Relaxed structures: Ga3N2P

In Ga3N2P, every Ga atom was replaced by Al or In. Each began in the structure of Ga3N2P, and the atoms and the lattice relaxed within its symmetry.

Ga3N2P (P3m1), relaxed in PBEsol (VASP):
{"group": "P3m1", "cell": {"a": 3.384, "c": 8.471}, "sites": [["Ga", "1a", 0, 0, 0.3658], ["Ga", "1b", "1/3", "2/3", 0.9626], ["Ga", "1c", "2/3", "1/3", 0.6652], ["N", "1b", "1/3", "2/3", 0.7331], ["N", "1c", "2/3", "1/3", 0.4345], ["P", "1a", 0, 0, 0.0888]]}

Ga3N2P (P3m1), relaxed in PBE (GPAW):
{"group": "P3m1", "cell": {"a": 3.455, "c": 8.647}, "sites": [["Ga", "1a", 0, 0, 0.3658], ["Ga", "1b", "1/3", "2/3", 0.9634], ["Ga", "1c", "2/3", "1/3", 0.6651], ["N", "1b", "1/3", "2/3", 0.7326], ["N", "1c", "2/3", "1/3", 0.4339], ["P", "1a", 0, 0, 0.0892]]}

Ga3N2P (P3m1), relaxed in RPBE (SIESTA):
{"group": "P3m1", "cell": {"a": 3.482, "c": 8.657}, "sites": [["Ga", "1a", 0, 0, 0.3652], ["Ga", "1b", "1/3", "2/3", 0.9641], ["Ga", "1c", "2/3", "1/3", 0.6653], ["N", "1b", "1/3", "2/3", 0.7336], ["N", "1c", "2/3", "1/3", 0.4342], ["P", "1a", 0, 0, 0.0875]]}

Al3N2P (P3m1), relaxed in PBEsol (VASP):
{"group": "P3m1", "cell": {"a": 3.291, "c": 8.431}, "sites": [["Al", "1a", 0, 0, 0.3719], ["Al", "1b", "1/3", "2/3", 0.9539], ["Al", "1c", "2/3", "1/3", 0.6635], ["N", "1b", "1/3", "2/3", 0.7294], ["N", "1c", "2/3", "1/3", 0.4377], ["P", "1a", 0, 0, 0.0935]]}

Al3N2P (P3m1), relaxed in PBE (GPAW):
{"group": "P3m1", "cell": {"a": 3.33, "c": 8.466}, "sites": [["Al", "1a", 0, 0, 0.3709], ["Al", "1b", "1/3", "2/3", 0.9558], ["Al", "1c", "2/3", "1/3", 0.6638], ["N", "1b", "1/3", "2/3", 0.7301], ["N", "1c", "2/3", "1/3", 0.4374], ["P", "1a", 0, 0, 0.092]]}

Al3N2P (P3m1), relaxed in RPBE (SIESTA):
{"group": "P3m1", "cell": {"a": 3.344, "c": 8.481}, "sites": [["Al", "1a", 0, 0, 0.3709], ["Al", "1b", "1/3", "2/3", 0.9561], ["Al", "1c", "2/3", "1/3", 0.6639], ["N", "1b", "1/3", "2/3", 0.7302], ["N", "1c", "2/3", "1/3", 0.4374], ["P", "1a", 0, 0, 0.0915]]}

In3N2P (P3m1), relaxed in PBEsol (VASP):
{"group": "P3m1", "cell": {"a": 3.702, "c": 9.323}, "sites": [["In", "1a", 0, 0, 0.3647], ["In", "1b", "1/3", "2/3", 0.9636], ["In", "1c", "2/3", "1/3", 0.6651], ["N", "1b", "1/3", "2/3", 0.7328], ["N", "1c", "2/3", "1/3", 0.4324], ["P", "1a", 0, 0, 0.0914]]}

Al3N2P (P3m1), held on the lattice of Ga3N2P, relaxed in PBEsol (VASP):
{"group": "P3m1", "cell": {"a": 3.384, "c": 8.471}, "sites": [["Al", "1a", 0, 0, 0.3714], ["Al", "1b", "1/3", "2/3", 0.9564], ["Al", "1c", "2/3", "1/3", 0.6641], ["N", "1b", "1/3", "2/3", 0.7303], ["N", "1c", "2/3", "1/3", 0.4377], ["P", "1a", 0, 0, 0.09]]}
